CdSc4Ir2 (R-3m)

This crystal was built from MgSc4Ir2 (R-3m) by replacing Mg by Cd.

Method
Our DFT code relaxed the cell in r2SCAN, with our DFT code's soft PAW datasets, plane waves to 500 eV, Gaussian smearing of 0.1 eV. A copy was also relaxed with the hybrid HSE06 (our DFT code), PBEsol (our DFT code) and the machine-learned potential MACE-MPA-0.

Computing times, on virtual CPUs of a shared AMD EPYC server
Method | k-points | One run
r2SCAN (our DFT code) | 10×10×10 | 83 s on 1 CPU
r2SCAN (VASP) | 10×10×10 | not given
PBEsol (our DFT code) | 10×10×10 | 50 s on 1 CPU
rMS-RPBEl (VASP) | 10×10×10 | not given
MS2 (VASP) | 10×10×10 | not given
HSE03 (our DFT code) | 8×8×8 | 45 s on 8 CPUs
HSE06 (our DFT code) | 8×8×8 | 58 s on 8 CPUs
MACE-MPA-0 | n/a | under 1 s on 1 CPU
One run is the wall time to compute the 7-atom cell from scratch, at fixed geometry with those k-points, plus any analysis of its bands, orbitals and charges, which differs between methods.

HSE06 tends to make a metal's bands too wide and its moments too large, so a GGA is often nearer to measurement. The density of states is a broadened average over interpolated bands, and can be 20% or more from the value at the Fermi level itself.

Structure
The crystal is trigonal (R-3m). Its primitive cell in JSON:
{"lattice_angstrom": [[-4.6545, 0.0, 0.0], [2.3273, -4.0309, 0.0], [2.3273, 1.3436, 7.3725]], "species": ["Cd", "Sc", "Sc", "Sc", "Sc", "Ir", "Ir"], "fractional": [[0.0, 0.0, 0.0], [0.2641, 0.1321, 0.3962], [0.7359, 0.8679, 0.6038], [0.7694, 0.3847, 0.1541], [0.2306, 0.6153, 0.8459], [0.5055, 0.2527, 0.7582], [0.4945, 0.7473, 0.2418]]}

Properties
Property | r2SCAN | HSE06 | PBEsol | MACE-MPA-0
Formation energy (eV/atom) | −0.773 | −0.802 | −0.669 | −0.683
Volume per atom (Å³) | 19.76 | 19.79 | 19.27 | 19.98
Bulk modulus (GPa) | 115 | 115 | 117 | 101
Density of states at E_F (states/eV per atom) | 0.64 | 0.48 | 0.70 | n/a
Shear modulus (GPa) | 34 | 34 | 33 | 30
Debye temperature from elasticity (K) | 252 | 254 | 250 | 240
Highest phonon at Γ (cm⁻¹) | n/a | n/a | 270 | 236

It has no band gap in r2SCAN. It has none in HSE03 or HSE06 either.

Stability
At 0 K, PBEsol finds no imaginary vibration at the zone centre.